Relaxed structures: In3As2Sb

One point defect at a time was put into In3As2Sb: In vacancy (site 3 of 4); Sb-on-In antisite (site 3 of 4). The perfect cell has 24 atoms. Its lattice was held, and the atoms relaxed.

In3As2Sb (Pmm2), relaxed in r2SCAN:
{"group": "Pmm2", "cell": {"a": 4.425, "b": 13.307, "c": 6.252}, "sites": [["As", "1a", 0, 0, 0.9979], ["As", "1d", 0.5, 0.5, 0.5009], ["As", "2g", 0, 0.3397, 0.0016], ["In", "1b", 0, 0.5, 0.2606], ["In", "1c", 0.5, 0, 0.7603], ["In", "2g", 0, 0.1691, 0.2269], ["In", "2h", 0.5, 0.3437, 0.7615], ["Sb", "2h", 0.5, 0.1715, 0.5003]]}

In3As2Sb (Pmm2), relaxed in PBEsol:
{"group": "Pmm2", "cell": {"a": 4.406, "b": 13.254, "c": 6.218}, "sites": [["As", "1a", 0, 0, 0.9978], ["As", "1d", 0.5, 0.5, 0.5006], ["As", "2g", 0, 0.3396, 0.0016], ["In", "1b", 0, 0.5, 0.2605], ["In", "1c", 0.5, 0, 0.76], ["In", "2g", 0, 0.169, 0.227], ["In", "2h", 0.5, 0.3437, 0.7616], ["Sb", "2h", 0.5, 0.1716, 0.5004]]}

A neutral In vacancy (site 3 of 4) in In3As2Sb (Pmm2), 24-atom cell, relaxed in r2SCAN:
23
Lattice="-4.4245 0 -6.2519 4.4245 0 -6.2519 0 -13.3072 0" pbc="T T T"
In -0.004 -11.012 -11.207
In -0.019 -6.554 -10.992
In 0.516 -2.236 -10.885
In -2.212 -8.655 -7.884
In -2.212 -4.409 -7.911
Sb 2.212 -4.161 -7.938
In -2.212 0 -7.938
In 2.212 -8.592 -7.784
In 2.212 -12.979 -7.513
As -0.034 -8.716 -6.328
As 0.001 -4.403 -6.329
As -4.337 -0.024 -6.298
As -0.087 -0.024 -6.298
In 0.004 -11.012 -4.955
In 0.019 -6.554 -4.74
In -0.516 -2.236 -4.633
Sb 2.212 -2.211 -3.42
Sb 2.212 -10.966 -3.245
Sb -2.212 -10.932 -3.218
As 2.212 -6.559 -3.225
As -2.212 -6.451 -3.155
As 0.034 -8.716 -0.076
As -0.001 -4.403 -0.077

A neutral In vacancy (site 3 of 4) in In3As2Sb (Pmm2), 24-atom cell, relaxed in PBEsol:
23
Lattice="-4.4062 0 -6.2178 4.4062 0 -6.2178 0 -13.2541 0" pbc="T T T"
In 0.001 -10.977 -11.131
In -0.024 -6.495 -10.967
In 0.502 -2.259 -10.774
Sb 2.203 -4.05 -8.03
In -2.203 -8.614 -7.853
In -2.203 -4.386 -7.851
In -2.203 -0.018 -7.86
In 2.203 -8.545 -7.747
In 2.203 -13.057 -7.496
As -0.037 -8.683 -6.291
As 0.014 -4.327 -6.322
As -4.31 -0.062 -6.218
As -0.096 -0.062 -6.218
In -0.001 -10.977 -4.914
In 0.024 -6.495 -4.749
In -0.502 -2.259 -4.556
Sb 2.203 -2.204 -3.393
Sb -2.203 -10.911 -3.157
Sb 2.203 -10.938 -3.21
As 2.203 -6.516 -3.218
As -2.203 -6.392 -3.175
As 0.037 -8.683 -0.073
As -0.014 -4.327 -0.105

A neutral Sb-on-In antisite (site 3 of 4) in In3As2Sb (Pmm2), 24-atom cell, relaxed in r2SCAN:
24
Lattice="-4.4245 0 -6.2519 4.4245 0 -6.2519 0 -13.3072 0" pbc="T T T"
In 0.008 -11.043 -11.082
In 0.015 -2.215 -11.065
In -0.01 -6.677 -10.912
Sb 2.212 -11.067 -9.372
Sb 2.212 -2.248 -9.335
In -2.212 -13.281 -7.763
In 2.212 -8.786 -7.751
In -2.212 -8.728 -7.764
In -2.212 -4.556 -7.796
In 2.212 -13.298 -7.675
Sb 2.212 -4.638 -7.705
As -4.399 -13.291 -6.253
As -0.025 -13.291 -6.253
As -0.002 -8.797 -6.269
As -4.296 -4.49 -6.18
As -0.128 -4.49 -6.18
In -0.008 -11.043 -4.83
In -0.015 -2.215 -4.813
In 0.01 -6.677 -4.66
As -2.212 -6.76 -3.197
Sb 2.212 -11.011 -3.143
As 2.212 -6.648 -3.145
Sb 2.212 -2.255 -3.138
As 0.002 -8.797 -0.017

A neutral Sb-on-In antisite (site 3 of 4) in In3As2Sb (Pmm2), 24-atom cell, relaxed in PBEsol:
24
Lattice="-4.4062 0 -6.2178 4.4062 0 -6.2178 0 -13.2541 0" pbc="T T T"
In 0.012 -11.006 -11.016
In 0.002 -2.211 -11.024
In -0.008 -6.653 -10.834
Sb 2.203 -11.005 -9.317
Sb 2.203 -2.225 -9.317
In -2.203 -4.544 -7.781
In -2.203 -13.226 -7.718
In -2.203 -8.709 -7.715
In 2.203 -8.744 -7.67
Sb 2.203 -4.586 -7.665
In 2.203 -13.235 -7.637
As -4.381 -13.238 -6.225
As -0.025 -13.238 -6.225
As -4.393 -8.762 -6.218
As -0.013 -8.762 -6.218
As -4.293 -4.489 -6.17
As -0.113 -4.489 -6.17
In -0.012 -11.006 -4.798
In -0.002 -2.211 -4.806
In 0.008 -6.653 -4.616
Sb 2.203 -10.973 -3.131
As -2.203 -6.71 -3.139
As 2.203 -6.64 -3.126
Sb 2.203 -2.242 -3.125
